Relaxed structures: Ar

In pure Ar, every Ar atom was replaced by Kr or Xe. Each began in the structure of Ar, and the atoms and the lattice relaxed within its symmetry.

Ar (Fm-3m), relaxed in vdW-DF3-opt2 (Quantum ESPRESSO):
{"group": "Fm-3m", "cell": {"a": 5.22}, "sites": [["Ar", "4a", 0, 0, 0]]}

Ar (Fm-3m), relaxed in r2SCAN+rVV10 (VASP):
{"group": "Fm-3m", "cell": {"a": 5.165}, "sites": [["Ar", "4a", 0, 0, 0]]}

Kr (Fm-3m), relaxed in vdW-DF3-opt2 (Quantum ESPRESSO):
{"group": "Fm-3m", "cell": {"a": 5.602}, "sites": [["Kr", "4a", 0, 0, 0]]}
